Relaxed structures: ZrNb2CN2

In ZrNb2CN2, one Zr atom in 5 was replaced by Sc, Ti or Hf. All runs used one cell of 30 atoms, in which the atoms and the lattice relaxed.

ZrNb2CN2 (C2/m), relaxed in r2SCAN (VASP):
{"group": "C2/m", "cell": {"a": 5.533, "b": 9.5, "c": 3.199, "beta": 125.28}, "sites": [["C", "2a", 0, 0, 0], ["N", "4g", 0, 0.3292, 0], ["Nb", "4h", 0, 0.1535, 0.5], ["Zr", "2d", 0, 0.5, 0.5]]}

ZrNb2CN2 (C2/m), relaxed in PBEsol (VASP):
{"group": "C2/m", "cell": {"a": 5.479, "b": 9.438, "c": 3.162, "beta": 125.18}, "sites": [["C", "2a", 0, 0, 0], ["N", "4g", 0, 0.3292, 0], ["Nb", "4h", 0, 0.1581, 0.5], ["Zr", "2d", 0, 0.5, 0.5]]}

Sc substituting for Zr in ZrNb2CN2 (C2/m), 1 in 5, relaxed in r2SCAN (VASP):
{"group": "C2/m", "cell": {"a": 10.575, "b": 9.498, "c": 7.808, "beta": 119.58}, "sites": [["C", "2b", 0, 0.5, 0], ["C", "4i", 0.1001, 0, 0.4], ["C", "4i", 0.1972, 0.5, 0.7961], ["N", "4g", 0, 0.1699, 0], ["N", "8j", 0.0997, 0.3299, 0.4007], ["N", "8j", 0.2005, 0.1704, 0.8004], ["Nb", "4h", 0, 0.1547, 0.5], ["Nb", "8j", 0.099, 0.3463, 0.898], ["Nb", "8j", 0.2005, 0.154, 0.3002], ["Sc", "2d", 0, 0.5, 0.5], ["Zr", "4i", 0.1007, 0, 0.9004], ["Zr", "4i", 0.1985, 0.5, 0.3013]]}

Sc substituting for Zr in ZrNb2CN2 (C2/m), 1 in 5, relaxed in PBEsol (VASP):
{"group": "C2/m", "cell": {"a": 10.475, "b": 9.428, "c": 7.731, "beta": 119.44}, "sites": [["C", "2b", 0, 0.5, 0], ["C", "4i", 0.1001, 0, 0.4], ["C", "4i", 0.197, 0.5, 0.7962], ["N", "4g", 0, 0.1701, 0], ["N", "8j", 0.0995, 0.3306, 0.4014], ["N", "8j", 0.2008, 0.1705, 0.8009], ["Nb", "4h", 0, 0.158, 0.5], ["Nb", "8j", 0.0979, 0.3425, 0.897], ["Nb", "8j", 0.2009, 0.1576, 0.3009], ["Sc", "2d", 0, 0.5, 0.5], ["Zr", "4i", 0.1005, 0, 0.9006], ["Zr", "4i", 0.199, 0.5, 0.3008]]}

Ti substituting for Zr in ZrNb2CN2 (C2/m), 1 in 5, relaxed in r2SCAN (VASP):
{"group": "C2/m", "cell": {"a": 10.549, "b": 9.478, "c": 7.782, "beta": 119.67}, "sites": [["C", "2b", 0, 0.5, 0], ["C", "4i", 0.0999, 0, 0.3991], ["C", "4i", 0.1938, 0.5, 0.7905], ["N", "4g", 0, 0.1709, 0], ["N", "8j", 0.0976, 0.3335, 0.4029], ["N", "8j", 0.2012, 0.171, 0.8017], ["Nb", "4h", 0, 0.1555, 0.5], ["Nb", "8j", 0.0968, 0.3459, 0.8939], ["Nb", "8j", 0.2039, 0.154, 0.3032], ["Ti", "2d", 0, 0.5, 0.5], ["Zr", "4i", 0.1013, 0, 0.9019], ["Zr", "4i", 0.1993, 0.5, 0.3006]]}

Ti substituting for Zr in ZrNb2CN2 (C2/m), 1 in 5, relaxed in PBEsol (VASP):
{"group": "C2/m", "cell": {"a": 10.44, "b": 9.41, "c": 7.7, "beta": 119.46}, "sites": [["C", "2b", 0, 0.5, 0], ["C", "4i", 0.0995, 0, 0.399], ["C", "4i", 0.1937, 0.5, 0.7895], ["N", "4g", 0, 0.1712, 0], ["N", "8j", 0.0974, 0.3339, 0.403], ["N", "8j", 0.2015, 0.1708, 0.8021], ["Nb", "4h", 0, 0.1605, 0.5], ["Nb", "8j", 0.0965, 0.3416, 0.8933], ["Nb", "8j", 0.2038, 0.1588, 0.3038], ["Ti", "2d", 0, 0.5, 0.5], ["Zr", "4i", 0.1018, 0, 0.9026], ["Zr", "4i", 0.1991, 0.5, 0.3006]]}

Hf substituting for Zr in ZrNb2CN2 (C2/m), 1 in 5, relaxed in r2SCAN (VASP):
{"group": "C2/m", "cell": {"a": 10.597, "b": 9.488, "c": 7.826, "beta": 119.59}, "sites": [["C", "2b", 0, 0.5, 0], ["C", "4i", 0.0995, 0, 0.3995], ["C", "4i", 0.1982, 0.5, 0.7966], ["Hf", "2d", 0, 0.5, 0.5], ["N", "4g", 0, 0.1709, 0], ["N", "8j", 0.0986, 0.3316, 0.4015], ["N", "8j", 0.2001, 0.1711, 0.7999], ["Nb", "4h", 0, 0.1533, 0.5], ["Nb", "8j", 0.0999, 0.3467, 0.8998], ["Nb", "8j", 0.1996, 0.1535, 0.2997], ["Zr", "4i", 0.101, 0, 0.9012], ["Zr", "4i", 0.2001, 0.5, 0.3001]]}

Hf substituting for Zr in ZrNb2CN2 (C2/m), 1 in 5, relaxed in PBEsol (VASP):
{"group": "C2/m", "cell": {"a": 10.488, "b": 9.428, "c": 7.74, "beta": 119.43}, "sites": [["C", "2b", 0, 0.5, 0], ["C", "4i", 0.0997, 0, 0.3996], ["C", "4i", 0.1987, 0.5, 0.7973], ["Hf", "2d", 0, 0.5, 0.5], ["N", "4g", 0, 0.1706, 0], ["N", "8j", 0.0987, 0.3315, 0.4015], ["N", "8j", 0.2001, 0.1709, 0.8001], ["Nb", "4h", 0, 0.1576, 0.5], ["Nb", "8j", 0.0995, 0.3416, 0.8995], ["Nb", "8j", 0.1997, 0.1586, 0.3], ["Zr", "4i", 0.1006, 0, 0.9008], ["Zr", "4i", 0.2004, 0.5, 0.2998]]}
